Relaxed structures: CaSrZr2O6

In CaSrZr2O6, every Ca atom was replaced by Sn or Pb. Each began in the structure of CaSrZr2O6, and the atoms and the lattice relaxed within its symmetry.

SnSrZr2O6 (P4/mmm), unstable to distortion according to a learned potential, relaxed in PBEsol (VASP):
{"group": "P4/mmm", "cell": {"a": 4.131, "c": 8.268}, "sites": [["O", "1c", 0.5, 0.5, 0], ["O", "1d", 0.5, 0.5, 0.5], ["O", "4i", 0, 0.5, 0.2555], ["Sn", "1a", 0, 0, 0], ["Sr", "1b", 0, 0, 0.5], ["Zr", "2h", 0.5, 0.5, 0.2502]]}

PbSrZr2O6 (P4/mmm), unstable to distortion according to a learned potential, relaxed in PBEsol (VASP):
{"group": "P4/mmm", "cell": {"a": 4.137, "c": 8.279}, "sites": [["O", "1c", 0.5, 0.5, 0], ["O", "1d", 0.5, 0.5, 0.5], ["O", "4i", 0, 0.5, 0.2562], ["Pb", "1a", 0, 0, 0], ["Sr", "1b", 0, 0, 0.5], ["Zr", "2h", 0.5, 0.5, 0.2509]]}

PbSrZr2O6 (P4/mmm), held on the lattice of CaSrZr2O6, relaxed in PBEsol (VASP):
{"group": "P4/mmm", "cell": {"a": 4.117, "c": 8.233}, "sites": [["O", "1c", 0.5, 0.5, 0], ["O", "1d", 0.5, 0.5, 0.5], ["O", "4i", 0, 0.5, 0.2564], ["Pb", "1a", 0, 0, 0], ["Sr", "1b", 0, 0, 0.5], ["Zr", "2h", 0.5, 0.5, 0.2508]]}
